Crystal record: YCuS2O8 (Amm2)

The starting structure is that of CaSO4 (Cmcm), with Ca replaced by equal parts of Cu and Y in one ordered arrangement.

How was it computed?
We optimised the atoms and lattice with plane-wave LDA in VASP, keeping the symmetry. We then ran SCAN (VASP) on the result. For comparison we relaxed it with the machine-learned potential MACE-MPA-0.

Computing times, on virtual CPUs of a shared server
Method | k-points | One run
LDA (VASP) | 4×5×5 | 2.4 min on 1 CPU
SCAN (VASP) | 4×5×5 | 7.1 min on 2 CPUs
MACE-MPA-0 | n/a | under 1 s on 1 CPU
One run is the wall time to compute the 12-atom cell from scratch, at fixed geometry with those k-points, plus any analysis of its bands, orbitals and charges, which differs between methods.

A machine-learned potential finds that this structure, once disturbed, distorts and gains at least 8 meV per atom. The formation energy's elemental references include the S8 molecule.

What does the calculation predict?
Property | Method and value
Band gap (eV) | LDA gives 2.11, SCAN gives 2.40
Formation energy (eV/atom) | LDA gives −2.065, MACE-MPA-0 gives −1.871
Volume per atom (Å³) | LDA gives 12.49, MACE-MPA-0 gives 15.04
Bulk modulus (GPa) | MACE-MPA-0 gives 37
Harmonic-mean electron mass (m_e) | LDA gives 0.560

In LDA the gap is indirect; the valence edge is mainly Cu d.

What is known of its stability?
At 0 K, MACE-MPA-0 finds a vibration that is very soft or unstable.

Where are the atoms?
data_YCuS2O8
_symmetry_space_group_name_H-M 'Amm2'
_symmetry_Int_Tables_number 38
_cell_length_a 6.001
_cell_length_b 6.837
_cell_length_c 7.306
_cell_angle_alpha 90
_cell_angle_beta 90
_cell_angle_gamma 90
loop_
_atom_site_label
_atom_site_fract_x
_atom_site_fract_y
_atom_site_fract_z
O1 0 0.1777 0.0318
O2 0.5 0.326 0.4439
O3 0.3085 0 0.6968
O4 0.2005 0 0.2656
S1 0 0 0.1424
S2 0.5 0 0.8292
Cu1 0 0 0.7354
Y1 0.5 0 0.4167